Relaxed structures: Tb2O3

In Tb2O3, every Tb atom was replaced by Dy or Lu. Each began in the structure of Tb2O3, and the atoms and the lattice relaxed within its symmetry.

Tb2O3 (P-3m1), spin-polarized, relaxed in OFR2 (VASP):
{"group": "P-3m1", "cell": {"a": 3.679, "c": 5.749}, "sites": [["O", "1a", 0, 0, 0], ["O", "2d", "1/3", "2/3", 0.6486], ["Tb", "2d", "1/3", "2/3", 0.2449]]}

Dy2O3 (P-3m1), spin-polarized, relaxed in PBEsol (VASP):
{"group": "P-3m1", "cell": {"a": 3.647, "c": 5.742}, "sites": [["Dy", "2d", "1/3", "2/3", 0.2459], ["O", "1a", 0, 0, 0], ["O", "2d", "1/3", "2/3", 0.6473]]}

Dy2O3 (P-3m1), spin-polarized, relaxed in r2SCAN (VASP):
{"group": "P-3m1", "cell": {"a": 3.676, "c": 5.796}, "sites": [["Dy", "2d", "1/3", "2/3", 0.2449], ["O", "1a", 0, 0, 0], ["O", "2d", "1/3", "2/3", 0.65]]}

Lu2O3 (P-3m1), relaxed in PBEsol (VASP):
{"group": "P-3m1", "cell": {"a": 3.563, "c": 5.718}, "sites": [["Lu", "2d", "1/3", "2/3", 0.2488], ["O", "1a", 0, 0, 0], ["O", "2d", "1/3", "2/3", 0.6459]]}

Lu2O3 (P-3m1), relaxed in OFR2 (VASP):
{"group": "P-3m1", "cell": {"a": 3.556, "c": 5.721}, "sites": [["Lu", "2d", "1/3", "2/3", 0.2488], ["O", "1a", 0, 0, 0], ["O", "2d", "1/3", "2/3", 0.6457]]}

Lu2O3 (P-3m1), held on the lattice of Tb2O3, relaxed in PBEsol (VASP):
{"group": "P-3m1", "cell": {"a": 3.668, "c": 5.765}, "sites": [["Lu", "2d", "1/3", "2/3", 0.2526], ["O", "1a", 0, 0, 0], ["O", "2d", "1/3", "2/3", 0.647]]}
